Relaxed structures: GaB2As3

Biaxial strain was applied to GaB2As3 in the (001) plane. Positive strain is tensile. Indices refer to the conventional cell of the ordered crystal (Imm2). The atoms and the rest of the lattice relaxed, so that the only stress is the imposed one.

GaB2As3 (Imm2), relaxed in PBE (VASP):
{"group": "Imm2", "cell": {"a": 3.589, "b": 10.833, "c": 5.174}, "sites": [["As", "2b", 0, 0.5, 0.9445], ["As", "4d", 0, 0.1848, 0.0249], ["B", "4d", 0, 0.3288, 0.752], ["Ga", "2a", 0, 0, 0.7516]]}

GaB2As3 (Imm2), relaxed in revPBE (SIESTA):
{"group": "Imm2", "cell": {"a": 3.63, "b": 10.954, "c": 5.235}, "sites": [["As", "2b", 0, 0.5, 0.9441], ["As", "4d", 0, 0.1848, 0.025], ["B", "4d", 0, 0.3288, 0.7522], ["Ga", "2a", 0, 0, 0.7514]]}

GaB2As3 (Imm2), -0.5% biaxial strain in the (001) plane, relaxed in PBE (VASP):
{"group": "Imm2", "cell": {"a": 3.571, "b": 10.78, "c": 5.189}, "sites": [["As", "2b", 0, 0.5, 0.9444], ["As", "4d", 0, 0.1848, 0.025], ["B", "4d", 0, 0.3287, 0.7519], ["Ga", "2a", 0, 0, 0.7517]]}

GaB2As3 (Imm2), -0.5% biaxial strain in the (001) plane, relaxed in revPBE (SIESTA):
{"group": "Imm2", "cell": {"a": 3.611, "b": 10.9, "c": 5.25}, "sites": [["As", "2a", 0, 0, 0.0561], ["As", "4d", 0, 0.3151, 0.9749], ["B", "4d", 0, 0.1713, 0.2479], ["Ga", "2b", 0, 0.5, 0.2485]]}

GaB2As3 (Imm2), +0.5% biaxial strain in the (001) plane, relaxed in PBE (VASP):
{"group": "Imm2", "cell": {"a": 3.607, "b": 10.888, "c": 5.158}, "sites": [["As", "2b", 0, 0.5, 0.9447], ["As", "4d", 0, 0.1848, 0.0248], ["B", "4d", 0, 0.3289, 0.7521], ["Ga", "2a", 0, 0, 0.7515]]}

GaB2As3 (Imm2), +0.5% biaxial strain in the (001) plane, relaxed in revPBE (SIESTA):
{"group": "Imm2", "cell": {"a": 3.647, "b": 11.009, "c": 5.219}, "sites": [["As", "2a", 0, 0, 0.0558], ["As", "4d", 0, 0.3152, 0.9751], ["B", "4d", 0, 0.1711, 0.2477], ["Ga", "2b", 0, 0.5, 0.2487]]}

GaB2As3 (Imm2), +1% biaxial strain in the (001) plane, relaxed in PBE (VASP):
{"group": "Imm2", "cell": {"a": 3.625, "b": 10.942, "c": 5.143}, "sites": [["As", "2b", 0, 0.5, 0.9448], ["As", "4d", 0, 0.1847, 0.0246], ["B", "4d", 0, 0.329, 0.7522], ["Ga", "2a", 0, 0, 0.7514]]}

GaB2As3 (Imm2), +1% biaxial strain in the (001) plane, relaxed in r2SCAN (VASP):
{"group": "Imm2", "cell": {"a": 3.598, "b": 10.856, "c": 5.098}, "sites": [["As", "2b", 0, 0.5, 0.0527], ["As", "4d", 0, 0.1839, 0.9765], ["B", "4d", 0, 0.3291, 0.2477], ["Ga", "2a", 0, 0, 0.2487]]}

GaB2As3 (Imm2), +1% biaxial strain in the (001) plane, relaxed in revPBE (SIESTA):
{"group": "Imm2", "cell": {"a": 3.666, "b": 11.064, "c": 5.203}, "sites": [["As", "2b", 0, 0.5, 0.9444], ["As", "4d", 0, 0.1847, 0.0248], ["B", "4d", 0, 0.329, 0.7523], ["Ga", "2a", 0, 0, 0.7512]]}

GaB2As3 (Imm2), +1% biaxial strain in the (001) plane, other dimensions held, relaxed in PBE (VASP):
{"group": "Cm", "cell": {"a": 6.316, "b": 10.942, "c": 3.625, "beta": 125.0}, "sites": [["As", "2a", 0.4449, 0.5, 0.9449], ["As", "4b", 0.0247, 0.3153, 0.0247], ["B", "4b", 0.2523, 0.3289, 0.7523], ["Ga", "2a", 0.2511, 0, 0.751]]}

GaB2As3 (Imm2), +1% biaxial strain in the (001) plane, other dimensions held, relaxed in revPBE (SIESTA):
{"group": "Cm", "cell": {"a": 6.389, "b": 11.064, "c": 3.666, "beta": 124.98}, "sites": [["As", "2a", 0.4443, 0.5, 0.9443], ["As", "4b", 0.0249, 0.3153, 0.025], ["B", "4b", 0.2524, 0.3289, 0.7524], ["Ga", "2a", 0.251, 0, 0.7508]]}
